Computed properties of Cd2Mg5Se7 (R3m)

Cd2Mg5Se7 was derived from Cd2Zn5Te7 (R3m; itself made from ZnTe by substitution) by replacing Zn by Mg, then replacing Te by Se.

Method
PBEsol: plane-wave DFT (our DFT code), gave the structure
HSE06: hybrid DFT (our DFT code), at the PBEsol geometry
MACE-MPA-0+D3(BJ): machine-learned potential, relaxed for itself

Computing times, on virtual CPUs of a shared Intel Xeon server
Method | k-points | One run
PBEsol (our DFT code) | 7×7×7 | 4.1 min on 2 CPUs
r2SCAN (our DFT code) | 7×7×7 | 2.3 min on 2 CPUs
mTASK (VASP) | 7×7×7 | not given
Hartree-Fock (our DFT code) | 4×4×4 | 4.6 min on 6 CPUs
HSE06 (our DFT code) | 4×4×4 | 1.7 min on 6 CPUs
MACE-MPA-0+D3(BJ) | n/a | under 1 s on 1 CPU
One run is the wall time to compute the 14-atom cell from scratch, at fixed geometry with those k-points, plus any analysis of its bands, orbitals and charges, which differs between methods.

Structure
data_Cd2Mg5Se7
_symmetry_space_group_name_H-M 'R3m'
_symmetry_Int_Tables_number 160
_cell_length_a 4.232
_cell_length_b 4.232
_cell_length_c 72.338
_cell_angle_alpha 90
_cell_angle_beta 90
_cell_angle_gamma 120
loop_
_atom_site_label
_atom_site_fract_x
_atom_site_fract_y
_atom_site_fract_z
Mg1 0 0 0.3579
Mg2 0 0 0.0716
Mg3 0 0 0.7853
Mg4 0 0 0.2148
Mg5 0 0 0.9285
Cd1 0 0 0.4995
Cd2 0 0 0.6427
Se1 0 0 0.036
Se2 0 0 0.7497
Se3 0 0 0.4632
Se4 0 0 0.1792
Se5 0 0 0.8929
Se6 0 0 0.6063
Se7 0 0 0.3224

Properties
Band gap (eV): PBEsol gives 1.53, HSE06 gives 2.61
Formation energy (eV/atom): PBEsol gives −1.027, MACE-MPA-0+D3(BJ) gives −1.054
Volume per atom (Å³): PBEsol gives 26.72, MACE-MPA-0+D3(BJ) gives 26.87
Bulk modulus (GPa): PBEsol gives 49, MACE-MPA-0+D3(BJ) gives 49

In PBEsol the gap is direct; the valence edge is mainly Se p; the conduction edge is mainly Cd s and Se s. Hartree-Fock typically makes a semiconductor's gap 5.9 eV too wide. Hartree-Fock in our DFT code disagrees on the band gap, giving 8.74 eV. mTASK in the program VASP disagrees on the band gap, giving 3.61 eV.

Stability
At 0 K, PBEsol finds no imaginary vibration at the zone centre.